LaGa3Al4 (P4/mmm)

LaGa3Al4 was modelled from SrGa3Al4 (P4/mmm) by replacing Sr by La.

Method
Structure relaxed by r2SCAN in a DFT program. Relaxed separately: the hybrid HSE06, PBEsol and the machine-learned potential PET-OMat-S.

Computing times, on virtual CPUs of a shared AMD EPYC server
Method | k-points | One run
r2SCAN | 8×8×4 | 39 s on 1 CPU
PBEsol | 8×8×4 | 18 s on 1 CPU
r2SCAN+D4 | 8×8×4 | 24 s on 1 CPU
HSE06 | 7×7×3 | 42 s on 2 CPUs
HSE12 | 7×7×3 | 44 s on 2 CPUs
PET-OMat-S | n/a | under 1 s on 1 CPU
One run is the wall time to compute the 8-atom cell from scratch, at fixed geometry with those k-points, plus any analysis of its bands, orbitals and charges, which differs between methods.

A machine-learned potential finds that this structure, once disturbed, distorts and gains at least 6 meV per atom. HSE06 tends to make a metal's bands too wide and its moments too large, so a GGA is often nearer to measurement. The density of states is a broadened average over interpolated bands, and can be 20% or more from the value at the Fermi level itself.

Properties
Property | r2SCAN | HSE06 | PBEsol | PET-OMat-S
Formation energy (eV/atom) | −0.292 | −0.287 | −0.261 | −0.246
Volume per atom (Å³) | 19.86 | 20.06 | 19.54 | 20.29
Bulk modulus (GPa) | n/a | 71 | 72 | 68
Density of states at E_F (states/eV per atom) | 0.35 | 0.34 | 0.42 | n/a
Highest phonon at Γ (cm⁻¹) | n/a | n/a | 335 | 317

It has no band gap in r2SCAN. It has none in HSE06 or HSE12 either.

Stability
At 0 K, PBEsol finds no imaginary vibration at the zone centre, though PET-OMat-S finds it unstable, with imaginary vibration in a supercell of 64 atoms (down to 69i cm⁻¹).

Structure
The crystal is tetragonal (P4/mmm). Its primitive cell in JSON:
{"lattice_angstrom": [[4.5538, 0.0, 0.0], [0.0, 4.5538, 0.0], [0.0, 0.0, 7.6602]], "species": ["Al", "Al", "Al", "Al", "Ga", "Ga", "Ga", "La"], "fractional": [[0.0, 0.5, 0.3269], [0.0, 0.5, 0.6731], [0.5, 0.0, 0.3269], [0.5, 0.0, 0.6731], [0.0, 0.0, 0.5], [0.5, 0.5, 0.1602], [0.5, 0.5, 0.8398], [0.0, 0.0, 0.0]]}